Relaxed structures from a DFT study of interstitial Ru in Ta3N5 (Cmcm)

They can include metastable forms and reference structures, such as a clean host or a free molecule. Learned potentials proposed many of the starting structures, and made any amorphous part.

A periodic cell (N50RuTa30, charge +6), relaxed in r2SCAN:
81
Lattice="0 -10.2616 0 0 0 10.2984 -9.6807 -5.1308 0" pbc="T T T"
Ta -7.686 -11.642 0.626
Ta -1.998 -6.564 0.586
Ta -5.801 -6.492 0.617
Ta -3.897 -11.642 0.659
Ta -0.047 -1.38 0.651
N -5.805 -12.254 0.804
N -7.776 -7.083 0.767
N -3.895 -7.075 0.812
N -1.968 -2.072 0.759
N -9.674 -11.919 1.106
N -7.569 -9.754 1.225
N -3.858 -9.784 1.246
N -0.049 -9.747 1.163
N -5.813 -4.661 1.232
N -1.613 -4.712 1.438
Ta -7.744 -8.183 2.454
Ta -9.671 -13.508 2.592
N -7.743 -12.821 2.612
Ta -3.897 -8.268 2.595
N -5.84 -7.611 2.583
N -1.947 -7.563 2.615
Ta -5.819 -3.184 2.594
Ta -1.973 -3.029 2.615
N -3.881 -2.421 2.612
N -0.032 -2.273 2.576
Ru -0.318 -5.517 2.841
N -8.563 -9.952 3.574
N -1.814 -4.697 3.932
N -9.678 -14.956 3.999
N -3.865 -9.793 3.973
N -5.839 -4.695 3.962
N -0.087 -7.052 4.315
N -5.817 -12.228 4.396
N -7.77 -7.355 4.427
N -3.943 -7.121 4.411
N -1.945 -2.04 4.447
Ta -0.009 -1.458 4.541
Ta -7.724 -11.833 4.601
Ta -3.887 -11.648 4.551
Ta -5.859 -6.554 4.564
Ta -2.075 -6.611 4.703
N -7.808 -13.394 5.847
Ta -3.907 -8.959 5.821
Ta -0.059 -8.997 5.822
Ta -5.82 -3.812 5.789
N -1.953 -8.289 5.944
Ta -1.98 -3.758 5.868
N -3.906 -3.195 5.94
Ta -7.759 -8.798 6.005
N -5.804 -8.324 5.969
N -0.036 -3.175 5.965
N -7.724 -10.721 6.252
N -3.882 -10.786 6.412
N -5.885 -5.643 6.394
N -2.054 -5.617 6.438
N -0.032 -0.522 6.426
N -5.881 -12.959 7.731
N -7.744 -7.843 7.748
N -0.008 -7.818 7.731
Ta -3.963 -12.29 7.762
Ta -7.78 -12.212 7.758
N -3.843 -7.837 7.777
Ta -5.735 -7.134 7.767
Ta -1.942 -7.12 7.783
N -1.967 -2.783 7.771
Ta -0.031 -2.041 7.76
N -3.878 -10.759 9.1
N -7.786 -10.727 9.084
N -5.832 -5.611 9.088
N -2.041 -5.587 9.149
N -0.034 -0.501 9.054
Ta -9.679 -14.098 9.592
N -7.799 -13.354 9.598
N -9.678 -8.267 9.566
N -5.797 -8.296 9.557
N -1.893 -8.233 9.64
Ta -1.948 -3.709 9.63
N -3.905 -3.179 9.563
Ta -7.724 -8.88 9.692
Ta -3.881 -8.923 9.704
Ta -5.837 -3.763 9.704

A periodic cell (N50RuTa30, charge +6), relaxed in r2SCAN:
81
Lattice="0 -10.2616 0 0 0 10.2984 -9.6807 -5.1308 0" pbc="T T T"
Ta -3.896 -11.685 0.596
Ta -7.705 -11.624 0.607
Ta -9.591 -6.507 0.609
Ta -5.801 -6.511 0.633
Ta -1.946 -6.501 0.625
N -3.867 -7.187 0.742
N 0.001 -7.081 0.745
N -5.801 -12.214 0.791
N -7.711 -7.112 0.786
N -1.946 -4.61 1.145
N -1.901 -1.667 1.089
N -9.569 -14.89 1.237
N -7.711 -9.787 1.213
N -5.775 -4.657 1.225
N -3.495 -9.828 1.403
Ta -9.652 -13.291 2.457
N -7.748 -12.721 2.566
Ta -7.721 -8.307 2.574
Ta -3.864 -8.157 2.588
N -9.647 -7.671 2.6
N -5.779 -7.558 2.591
N -1.932 -7.389 2.56
Ta -5.802 -3.153 2.574
Ta -1.908 -3.24 2.572
N -3.869 -2.485 2.598
Ru -2.103 -10.578 2.835
N -0.692 -9.879 3.692
N -7.735 -9.81 3.946
N -3.634 -9.825 3.9
N -5.773 -4.662 3.957
N -1.905 -4.668 3.994
N -1.976 -1.861 4.26
N -9.676 -12.429 4.409
N -5.841 -12.24 4.388
N -3.846 -7.178 4.427
N -7.714 -7.089 4.378
Ta -7.759 -11.671 4.541
Ta -1.916 -6.567 4.525
Ta -5.783 -6.516 4.533
Ta -9.614 -6.676 4.585
Ta -3.971 -11.735 4.653
Ta -7.724 -8.935 5.776
Ta -1.958 -3.857 5.825
Ta -5.807 -3.819 5.803
N -0.031 -3.121 5.831
Ta -9.665 -13.939 5.948
N -7.71 -13.449 5.933
Ta -3.877 -8.878 5.868
N -5.807 -8.32 5.92
N -1.935 -8.288 5.941
N -3.849 -3.14 5.91
N -9.6 -5.59 6.266
N -7.79 -10.767 6.379
N -3.971 -10.743 6.402
N -5.771 -5.649 6.395
N -1.945 -5.643 6.416
N -9.649 -12.993 7.717
Ta -7.652 -12.266 7.744
N -7.78 -7.824 7.716
Ta -5.86 -7.155 7.745
Ta -1.926 -7.172 7.741
Ta -9.679 -7.078 7.742
N -1.917 -2.675 7.714
N -5.751 -12.967 7.753
Ta -3.853 -12.238 7.763
N -3.864 -7.919 7.75
N -1.932 -5.626 9.034
N -7.745 -10.743 9.067
N -3.955 -10.717 9.142
N -9.679 -5.593 9.076
N -5.775 -5.624 9.078
N -7.708 -13.426 9.545
N -5.805 -8.308 9.547
N -1.9 -8.259 9.546
Ta -3.849 -8.843 9.633
Ta -1.906 -3.829 9.573
N -3.8 -3.096 9.621
N -0.023 -3.096 9.581
Ta -9.637 -14.005 9.674
Ta -7.742 -8.898 9.684
Ta -5.783 -3.783 9.689

A periodic cell (N50RuTa30, charge +5, atomic moments summing to 0.9 μB), relaxed in r2SCAN:
81
Lattice="0 -10.2616 0 0 0 10.2984 -9.6807 -5.1308 0" pbc="T T T"
Ta -3.843 -11.588 0.631
Ta -5.885 -6.46 0.634
Ta -7.617 -11.746 0.741
N -7.795 -7.193 0.666
N -1.94 -2.053 0.674
Ta -0.019 -1.334 0.653
N -5.747 -12.185 0.772
N -3.985 -7.054 0.772
N -0.03 -6.983 0.75
Ta -2.115 -6.598 0.772
N -8.04 -9.783 1.149
N -3.838 -9.751 1.204
N -0.015 -9.736 1.198
N -5.91 -4.622 1.206
N -1.722 -4.649 1.152
N -7.758 -12.696 2.55
Ta -7.808 -8.256 2.585
Ta -3.976 -8.273 2.607
Ta -0.03 -8.263 2.608
N -5.884 -7.592 2.554
N -1.981 -7.576 2.557
Ta -5.767 -3.133 2.608
Ta -1.936 -3.124 2.595
N -3.853 -2.449 2.558
N -0.03 -2.355 2.557
N -7.751 -9.775 3.896
N -3.908 -9.773 3.923
N -0.015 -9.764 3.91
N -5.805 -4.641 3.919
N -1.972 -4.645 3.907
N -5.832 -12.225 4.361
N -7.779 -7.103 4.375
N -3.907 -7.091 4.362
N -0.029 -7.083 4.365
N -1.956 -1.975 4.377
Ta -7.768 -11.626 4.54
Ta -3.894 -11.624 4.526
Ta -5.84 -6.49 4.525
Ta -0.024 -1.357 4.524
Ta -1.971 -6.494 4.551
Ta -7.759 -8.864 5.725
Ta -1.963 -3.731 5.738
Ta -3.891 -8.868 5.752
Ta -0.027 -8.87 5.753
Ta -5.838 -3.731 5.75
N -7.776 -13.383 5.898
N -5.825 -8.267 5.914
N -1.952 -8.255 5.9
N -3.9 -3.133 5.915
N -0.02 -3.144 5.913
N -7.757 -10.712 6.37
N -3.923 -10.717 6.357
N -5.825 -5.583 6.352
N -1.979 -5.582 6.379
N -0.035 -0.463 6.366
N -5.877 -12.908 7.717
Ta -7.792 -12.233 7.682
Ta -3.962 -12.224 7.669
N -0.02 -7.874 7.72
N -7.748 -7.781 7.722
N -3.847 -7.767 7.721
Ta -5.755 -7.083 7.668
Ta -1.923 -7.102 7.691
N -1.973 -2.66 7.727
Ta -0.021 -1.965 7.669
N -8.008 -10.709 9.121
N -3.821 -10.735 9.07
N -5.891 -5.607 9.071
N -1.694 -5.577 9.126
N -0.034 -0.491 9.081
Ta -7.615 -8.761 9.505
N -5.747 -8.304 9.504
Ta -2.115 -3.613 9.537
N -0.021 -3.251 9.523
N -3.984 -3.172 9.503
N -7.79 -13.304 9.602
Ta -3.847 -8.897 9.641
Ta -0.031 -8.889 9.624
N -1.937 -8.166 9.609
Ta -5.887 -3.77 9.646
Ru -0.024 -5.114 10.283

A periodic cell (N50RuTa30, charge +2), relaxed in r2SCAN:
81
Lattice="0 -10.2616 0 0 0 10.2984 -9.6807 -5.1308 0" pbc="T T T"
Ta -3.803 -11.704 0.477
Ta -7.761 -11.644 0.619
Ta -5.82 -6.551 0.601
Ta -9.672 -6.512 0.594
Ta -1.926 -6.516 0.618
N -7.753 -7.127 0.748
N -3.873 -7.129 0.748
N -0.005 -7.119 0.747
N -1.922 -1.978 0.759
N -5.801 -12.17 0.855
N -7.709 -9.792 1.225
N -4.02 -9.787 1.225
N -0.019 -9.8 1.211
N -5.831 -4.694 1.178
N -1.947 -4.658 1.211
N -7.791 -12.799 2.565
Ru -5.119 -10.967 2.566
Ta -7.777 -8.254 2.565
Ta -0.032 -8.287 2.565
Ta -3.894 -8.179 2.566
N -1.954 -7.554 2.567
N -5.833 -7.543 2.566
Ta -5.916 -3.246 2.565
Ta -1.945 -3.116 2.565
N -0.024 -2.468 2.564
N -3.934 -2.425 2.567
N -7.717 -9.791 3.908
N -4.037 -9.787 3.913
N -0.021 -9.8 3.924
N -1.939 -4.655 3.921
N -5.806 -4.693 3.957
N -5.805 -12.172 4.277
N -7.755 -7.128 4.379
N -3.873 -7.127 4.383
N -0.007 -7.12 4.384
N -1.925 -1.977 4.369
Ta -7.765 -11.641 4.516
Ta -5.821 -6.553 4.534
Ta -9.674 -6.513 4.54
Ta -1.929 -6.512 4.516
Ta -3.807 -11.704 4.656
Ta -9.671 -14.039 5.763
Ta -7.746 -8.913 5.766
Ta -3.864 -8.895 5.772
Ta -5.816 -3.821 5.774
Ta -1.915 -3.807 5.77
N -7.724 -13.431 5.884
N -9.679 -8.319 5.901
N -5.808 -8.296 5.904
N -1.931 -8.308 5.896
N -3.877 -3.163 5.894
N -7.748 -10.77 6.355
N -3.803 -10.745 6.402
N -9.662 -5.633 6.368
N -5.829 -5.632 6.388
N -1.947 -5.641 6.373
N -9.658 -12.986 7.718
N -5.789 -12.974 7.717
Ta -7.716 -12.297 7.716
N -7.737 -7.864 7.716
N -3.861 -7.891 7.716
Ta -9.673 -7.167 7.715
Ta -5.805 -7.188 7.715
Ta -1.908 -7.183 7.716
N -1.924 -2.732 7.716
Ta -3.854 -2.043 7.717
N -3.816 -10.744 9.031
N -5.797 -5.635 9.041
N -7.752 -10.771 9.075
N -9.666 -5.634 9.06
N -1.936 -5.64 9.057
N -5.813 -8.298 9.528
N -1.935 -8.312 9.537
N -3.88 -3.162 9.54
N -0.001 -3.188 9.532
N -7.727 -13.434 9.55
Ta -9.675 -14.04 9.667
Ta -7.75 -8.914 9.662
Ta -3.87 -8.893 9.659
Ta -5.821 -3.825 9.655
Ta -1.917 -3.805 9.659

A periodic cell (N50RuTa30, charge +6), relaxed in HSE06:
81
Lattice="0 -10.2616 0 0 0 10.2984 -9.6807 -5.1308 0" pbc="T T T"
Ta -3.878 -11.656 0.604
Ta -7.739 -11.649 0.599
Ta -5.74 -6.583 0.587
Ta -1.925 -6.524 0.61
Ta -0.067 -1.445 0.584
N -9.664 -12.316 0.727
N -5.823 -12.315 0.726
N -3.847 -7.09 0.786
N -1.959 -1.955 0.785
N -7.74 -9.734 1.115
N -7.743 -6.798 1.102
N -3.853 -9.797 1.189
N -1.948 -4.665 1.186
N -9.251 -14.942 1.322
N -6.235 -4.682 1.312
Ta -9.656 -13.288 2.564
Ta -5.841 -13.3 2.563
N -7.747 -12.446 2.567
Ta -7.757 -8.402 2.566
Ta -3.856 -8.314 2.566
N -5.773 -7.688 2.568
N -1.891 -7.587 2.569
Ru -7.749 -5.334 2.574
Ta -1.961 -3.182 2.567
N -0.034 -2.565 2.57
N -3.922 -2.486 2.566
N -9.248 -14.948 3.797
N -6.236 -4.697 3.788
N -3.856 -9.797 3.948
N -7.726 -9.737 4.023
N -7.745 -6.799 4.037
N -1.933 -4.663 3.951
N -3.846 -7.083 4.344
N -1.962 -1.95 4.347
N -9.664 -12.327 4.405
N -5.825 -12.332 4.41
Ta -7.74 -11.659 4.533
Ta -3.881 -11.655 4.529
Ta -5.741 -6.58 4.54
Ta -1.925 -6.525 4.526
Ta -0.071 -1.445 4.546
Ta -9.67 -13.986 5.83
Ta -3.876 -8.924 5.763
N -9.625 -8.211 5.825
N -5.852 -8.215 5.832
Ta -1.928 -3.796 5.77
Ta -5.81 -3.723 5.841
N -7.741 -13.364 5.922
Ta -7.744 -8.971 5.871
N -1.941 -8.301 5.901
N -3.856 -3.179 5.901
N -5.692 -5.6 6.309
N -0.116 -0.466 6.312
N -7.762 -10.753 6.417
N -3.923 -10.761 6.365
N -1.889 -5.629 6.371
N -5.797 -13.051 7.715
Ta -7.737 -12.31 7.716
Ta -3.812 -12.28 7.723
N -0.001 -7.922 7.718
N -7.741 -7.779 7.717
N -3.91 -7.829 7.717
Ta -5.787 -7.066 7.714
Ta -1.98 -7.149 7.719
N -1.886 -2.696 7.716
Ta 0 -1.933 7.716
N -7.744 -10.754 9.02
N -3.915 -10.758 9.064
N -5.67 -5.597 9.12
N -1.885 -5.627 9.065
N -0.12 -0.465 9.12
N -7.74 -13.367 9.51
N -1.942 -8.305 9.538
N -3.859 -3.171 9.535
Ta -9.671 -13.988 9.621
Ta -7.742 -8.97 9.555
N -9.625 -8.212 9.607
N -5.856 -8.213 9.603
Ta -5.82 -3.733 9.623
Ta -3.873 -8.92 9.675
Ta -1.932 -3.789 9.669

A periodic cell (N50RuTa30, charge +5, net moment 1 μB), relaxed in HSE06:
81
Lattice="0 -10.2616 0 0 0 10.2984 -9.6807 -5.1308 0" pbc="T T T"
Ta -7.738 -11.64 0.605
Ta -3.868 -11.641 0.603
Ta -5.744 -6.548 0.594
Ta -1.93 -6.51 0.611
Ta -0.054 -1.414 0.595
N -9.667 -12.295 0.732
N -5.817 -12.293 0.73
N -3.848 -7.087 0.777
N -1.953 -1.949 0.78
N -7.738 -9.727 1.124
N -7.74 -6.802 1.071
N -3.856 -9.786 1.191
N -1.947 -4.652 1.189
N -9.301 -14.925 1.315
N -6.179 -4.665 1.309
Ta -9.671 -13.276 2.566
Ta -5.822 -13.283 2.566
N -7.746 -12.464 2.567
Ta -7.755 -8.363 2.566
Ta -3.869 -8.295 2.567
N -5.771 -7.673 2.568
N -1.903 -7.56 2.567
Ru -7.742 -5.293 2.572
Ta -1.949 -3.162 2.567
N -0.03 -2.554 2.569
N -3.905 -2.46 2.567
N -9.3 -14.928 3.816
N -6.175 -4.671 3.815
N -3.85 -9.786 3.944
N -1.938 -4.653 3.948
N -7.725 -9.729 4.013
N -7.742 -6.807 4.073
N -9.668 -12.3 4.4
N -5.817 -12.299 4.403
N -3.848 -7.085 4.354
N -1.956 -1.951 4.355
Ta -7.739 -11.644 4.529
Ta -3.869 -11.639 4.532
Ta -5.746 -6.55 4.537
Ta -1.932 -6.511 4.527
Ta -0.057 -1.415 4.537
Ta -9.67 -13.984 5.814
Ta -3.875 -8.908 5.76
N -9.626 -8.207 5.834
N -5.848 -8.209 5.842
Ta -1.925 -3.78 5.763
Ta -5.808 -3.722 5.814
N -7.737 -13.357 5.916
Ta -7.742 -8.959 5.86
N -1.937 -8.293 5.9
N -3.857 -3.167 5.902
N -5.698 -5.589 6.32
N -0.101 -0.458 6.32
N -7.759 -10.744 6.414
N -3.918 -10.748 6.367
N -1.89 -5.616 6.371
N -9.677 -13.04 7.718
N -5.797 -13.037 7.716
Ta -7.732 -12.304 7.716
Ta -3.816 -12.272 7.72
N -7.738 -7.775 7.718
N -3.899 -7.819 7.717
Ta -9.675 -7.067 7.717
Ta -5.787 -7.069 7.714
Ta -1.97 -7.139 7.717
N -1.891 -2.685 7.717
N -7.74 -10.746 9.023
N -3.909 -10.745 9.064
N -5.691 -5.588 9.111
N -1.884 -5.615 9.064
N -0.098 -0.457 9.112
N -7.738 -13.36 9.517
N -1.938 -8.295 9.537
N -3.857 -3.163 9.534
Ta -9.672 -13.983 9.624
Ta -7.74 -8.959 9.565
N -9.625 -8.207 9.599
N -5.852 -8.207 9.595
Ta -5.812 -3.724 9.623
Ta -3.874 -8.903 9.676
Ta -1.925 -3.776 9.669

A periodic cell (N50RuTa30, charge +4), relaxed in HSE06:
81
Lattice="0 -10.2616 0 0 0 10.2984 -9.6807 -5.1308 0" pbc="T T T"
Ta -7.739 -11.641 0.604
Ta -3.859 -11.639 0.6
Ta -5.758 -6.524 0.615
Ta -1.94 -6.508 0.609
Ta -0.037 -1.393 0.621
N -9.674 -12.281 0.735
N -5.813 -12.28 0.733
N -3.857 -7.096 0.771
N -1.946 -1.953 0.778
N -7.738 -6.828 1.047
N -7.738 -9.736 1.131
N -3.854 -9.789 1.193
N -1.957 -4.653 1.191
N -9.359 -14.916 1.306
N -6.124 -4.655 1.297
Ta -5.812 -13.277 2.566
N -7.748 -12.488 2.567
Ta -7.755 -8.342 2.565
Ta -3.882 -8.291 2.567
Ta -0.007 -8.137 2.567
N -5.772 -7.698 2.569
N -1.914 -7.543 2.566
Ru -7.743 -5.268 2.573
Ta -1.945 -3.156 2.566
N -0.031 -2.579 2.568
N -3.9 -2.449 2.566
N -9.353 -14.916 3.832
N -6.118 -4.659 3.834
N -3.843 -9.789 3.943
N -1.952 -4.655 3.947
N -7.726 -9.738 4.006
N -7.741 -6.835 4.1
N -9.675 -12.285 4.396
N -5.814 -12.282 4.399
N -3.857 -7.096 4.362
N -1.949 -1.957 4.357
Ta -7.741 -11.644 4.532
Ta -3.86 -11.639 4.535
Ta -5.761 -6.529 4.516
Ta -1.944 -6.51 4.529
Ta -0.04 -1.396 4.513
Ta -9.673 -13.994 5.802
Ta -7.743 -8.953 5.846
Ta -3.877 -8.901 5.758
N -9.63 -8.213 5.841
Ta -1.92 -3.773 5.761
Ta -5.804 -3.732 5.797
N -7.736 -13.368 5.914
N -1.935 -8.294 5.901
N -5.843 -8.216 5.851
N -3.858 -3.167 5.904
N -5.713 -5.596 6.323
N -0.087 -0.465 6.321
N -7.758 -10.742 6.411
N -3.918 -10.746 6.368
N -1.887 -5.613 6.372
N -9.674 -13.041 7.717
N -5.796 -13.035 7.716
Ta -7.727 -12.307 7.715
Ta -3.819 -12.273 7.718
N -7.737 -7.781 7.718
N -3.891 -7.819 7.717
Ta -9.67 -7.079 7.718
Ta -5.787 -7.083 7.714
Ta -1.959 -7.139 7.715
N -1.894 -2.683 7.718
N -7.738 -10.745 9.025
N -3.906 -10.744 9.063
N -5.71 -5.595 9.108
N -1.881 -5.613 9.061
N -0.075 -0.465 9.111
N -7.738 -13.368 9.519
N -1.937 -8.294 9.534
N -3.856 -3.166 9.533
Ta -9.676 -13.991 9.632
Ta -7.74 -8.954 9.578
N -9.629 -8.214 9.593
N -5.847 -8.214 9.588
Ta -5.806 -3.731 9.631
Ta -3.877 -8.898 9.677
Ta -1.92 -3.772 9.67

A periodic cell (N50RuTa30, charge +3, net moment 1 μB), relaxed in HSE06:
81
Lattice="0 -10.2616 0 0 0 10.2984 -9.6807 -5.1308 0" pbc="T T T"
Ta -7.737 -11.623 0.602
Ta -3.863 -11.64 0.605
Ta -5.769 -6.522 0.616
Ta -1.936 -6.51 0.614
Ta -0.026 -1.392 0.62
N -9.67 -12.267 0.737
N -5.816 -12.264 0.734
N -3.857 -7.099 0.77
N -1.946 -1.957 0.777
N -7.738 -6.891 0.98
N -7.738 -9.736 1.143
N -3.847 -9.788 1.196
N -1.96 -4.654 1.194
N -9.386 -14.912 1.28
N -6.099 -4.651 1.273
Ta -9.655 -13.278 2.568
Ta -5.844 -13.288 2.566
N -7.747 -12.459 2.567
Ta -7.754 -8.311 2.566
Ta -3.871 -8.285 2.566
N -5.767 -7.691 2.568
N -1.9 -7.547 2.567
Ru -7.75 -5.304 2.568
Ta -1.954 -3.15 2.566
N -0.035 -2.574 2.568
N -3.913 -2.454 2.566
N -9.376 -14.911 3.857
N -3.839 -9.789 3.94
N -6.095 -4.654 3.858
N -1.957 -4.655 3.944
N -7.728 -9.74 3.992
N -7.741 -6.903 4.167
N -9.672 -12.268 4.395
N -5.817 -12.266 4.398
N -3.858 -7.099 4.362
N -1.948 -1.96 4.358
Ta -7.74 -11.626 4.535
Ta -3.864 -11.64 4.529
Ta -5.773 -6.524 4.515
Ta -1.94 -6.511 4.525
Ta -0.027 -1.394 4.515
Ta -9.672 -13.997 5.791
Ta -7.742 -8.935 5.823
Ta -3.873 -8.901 5.758
Ta -1.925 -3.772 5.76
Ta -5.807 -3.735 5.787
N -7.736 -13.365 5.917
N -1.929 -8.292 5.898
N -9.646 -8.229 5.861
N -5.828 -8.231 5.868
N -3.864 -3.166 5.901
N -5.722 -5.598 6.328
N -0.078 -0.468 6.325
N -7.753 -10.726 6.408
N -3.91 -10.747 6.366
N -1.893 -5.613 6.37
N -9.672 -13.026 7.716
N -5.798 -13.018 7.717
Ta -7.727 -12.295 7.715
Ta -3.829 -12.272 7.718
N -7.736 -7.776 7.718
N -3.877 -7.823 7.718
Ta -9.674 -7.093 7.719
Ta -5.782 -7.095 7.714
Ta -1.948 -7.138 7.716
N -1.909 -2.686 7.719
N -7.739 -10.73 9.027
N -3.902 -10.745 9.065
N -5.719 -5.598 9.103
N -1.888 -5.613 9.063
N -0.069 -0.468 9.106
N -7.738 -13.366 9.516
N -1.93 -8.292 9.537
N -3.863 -3.165 9.536
Ta -9.674 -13.993 9.642
Ta -7.74 -8.939 9.599
N -9.644 -8.229 9.573
N -5.831 -8.228 9.57
Ta -5.809 -3.734 9.642
Ta -3.874 -8.898 9.675
Ta -1.926 -3.772 9.671

A periodic cell (N50RuTa30, charge +2), relaxed in HSE06:
81
Lattice="0 -10.2616 0 0 0 10.2984 -9.6807 -5.1308 0" pbc="T T T"
Ta -0.068 -1.45 0.48
Ta -7.735 -11.681 0.6
Ta -3.883 -11.649 0.592
Ta -5.791 -6.512 0.615
Ta -1.947 -6.517 0.618
N -5.809 -12.264 0.75
N -3.871 -7.128 0.755
N -0.005 -7.14 0.757
N -1.953 -1.985 0.756
N -7.752 -7.04 0.865
N -9.537 -14.932 1.223
N -7.727 -9.82 1.174
N -3.859 -9.805 1.204
N -5.852 -4.661 1.222
N -1.927 -4.657 1.203
N -7.74 -12.684 2.565
Ta -7.659 -8.37 2.566
Ta -3.862 -8.298 2.565
Ta 0.001 -8.194 2.565
N -5.776 -7.669 2.564
N -1.934 -7.553 2.568
N -9.635 -7.546 2.567
Ru -8.444 -5.849 2.566
Ta -5.797 -3.124 2.565
Ta -1.945 -3.116 2.565
N -3.863 -2.487 2.564
N -9.52 -14.931 3.915
N -3.852 -9.806 3.93
N -5.84 -4.661 3.911
N -1.932 -4.657 3.928
N -7.744 -9.821 3.96
N -7.751 -7.041 4.267
N -5.808 -12.263 4.378
N -3.872 -7.129 4.376
N -0.007 -7.139 4.374
N -1.953 -1.986 4.372
Ta -7.738 -11.684 4.535
Ta -3.884 -11.649 4.542
Ta -5.79 -6.511 4.522
Ta -1.948 -6.515 4.519
Ta -0.068 -1.45 4.653
Ta -7.732 -8.946 5.768
Ta -3.876 -8.906 5.756
Ta 0 -8.896 5.765
Ta -5.804 -3.776 5.762
Ta -1.957 -3.808 5.769
N -7.737 -13.415 5.907
N -9.671 -8.286 5.898
N -5.821 -8.291 5.89
N -1.931 -8.303 5.899
N -3.869 -3.181 5.907
N -5.804 -5.633 6.349
N -7.729 -10.757 6.378
N -3.89 -10.763 6.36
N -1.928 -5.64 6.368
N -0.064 -0.486 6.39
N -9.673 -13.024 7.715
N -5.801 -12.988 7.716
Ta -7.723 -12.309 7.715
Ta -3.856 -12.291 7.716
N -3.875 -7.854 7.718
N -7.744 -7.841 7.717
Ta -9.673 -7.168 7.717
Ta -5.809 -7.158 7.716
Ta -1.938 -7.179 7.718
N -1.93 -2.727 7.716
N -7.753 -10.76 9.05
N -0.053 -0.487 9.042
N -3.883 -10.763 9.068
N -5.798 -5.634 9.081
N -1.935 -5.639 9.065
N -7.739 -13.415 9.524
N -9.669 -8.286 9.535
N -5.823 -8.293 9.544
N -1.931 -8.303 9.535
N -3.87 -3.181 9.528
Ta -7.733 -8.951 9.659
Ta -3.878 -8.906 9.672
Ta -0.002 -8.894 9.668
Ta -5.806 -3.777 9.664
Ta -1.96 -3.804 9.659

A periodic cell (N50RuTa30, charge +1, net moment 1 μB), relaxed in HSE06:
81
Lattice="0 -10.2616 0 0 0 10.2984 -9.6807 -5.1308 0" pbc="T T T"
Ta -7.784 -11.657 0.591
Ta -3.828 -11.665 0.584
Ta -9.676 -6.503 0.599
Ta -5.808 -6.529 0.615
Ta -1.939 -6.505 0.605
N -0.025 -7.143 0.747
N -5.806 -11.902 0.824
N -7.753 -7.099 0.768
N -3.871 -7.095 0.763
N -1.91 -2.011 0.752
N -5.807 -4.589 1.141
N -7.958 -9.789 1.228
N -3.666 -9.793 1.224
N -0.013 -9.786 1.209
Ru -5.81 -9.735 1.241
N -1.939 -4.656 1.208
N -7.745 -12.719 2.546
N -5.813 -7.794 2.46
N -3.88 -2.453 2.55
Ta -0.011 -8.264 2.558
Ta -7.808 -8.244 2.593
Ta -3.825 -8.248 2.583
N -1.909 -7.538 2.577
Ta -5.821 -3.143 2.587
Ta -1.944 -3.132 2.561
N -0.037 -2.41 2.587
N -7.753 -9.791 3.93
N -3.85 -9.791 3.928
N -0.007 -9.785 3.928
N -5.813 -4.672 3.901
N -1.92 -4.654 3.927
N -3.883 -7.101 4.348
N -5.813 -12.274 4.384
N -9.677 -12.246 4.38
N -7.737 -7.101 4.355
N -1.947 -1.986 4.384
Ta -7.758 -11.648 4.521
Ta -3.862 -11.65 4.515
Ta -1.924 -6.498 4.525
Ta -0.013 -1.37 4.522
Ta -5.806 -6.506 4.572
Ta -3.861 -8.913 5.747
Ta -5.808 -3.729 5.745
Ta -7.75 -8.909 5.751
Ta -0.001 -8.898 5.757
Ta -1.93 -3.765 5.758
N -7.741 -13.423 5.904
N -9.67 -8.287 5.908
N -5.802 -8.294 5.903
N -1.938 -8.287 5.911
N -3.868 -3.161 5.9
N -3.886 -10.754 6.348
N -5.8 -5.632 6.343
N -7.735 -10.753 6.35
N -1.936 -5.615 6.36
N -0.008 -0.484 6.361
N -9.668 -12.958 7.718
N -5.802 -12.98 7.691
Ta -7.739 -12.272 7.714
Ta -3.85 -12.273 7.707
N -7.731 -7.842 7.728
N -3.873 -7.843 7.731
Ta -5.794 -7.164 7.684
Ta -9.674 -7.144 7.715
Ta -1.914 -7.145 7.716
N -1.935 -2.697 7.713
N -7.782 -10.742 9.046
N -3.828 -10.744 9.041
N -5.813 -5.635 9.042
N -9.662 -5.614 9.068
N -1.935 -5.616 9.068
N -7.721 -13.399 9.549
N -1.924 -8.285 9.516
N -0.008 -3.151 9.515
N -3.886 -3.139 9.545
Ta -7.765 -8.899 9.643
Ta -3.855 -8.904 9.637
N -5.806 -8.303 9.583
Ta -5.812 -3.818 9.581
Ta -0.009 -8.892 9.676
Ta -1.932 -3.766 9.677
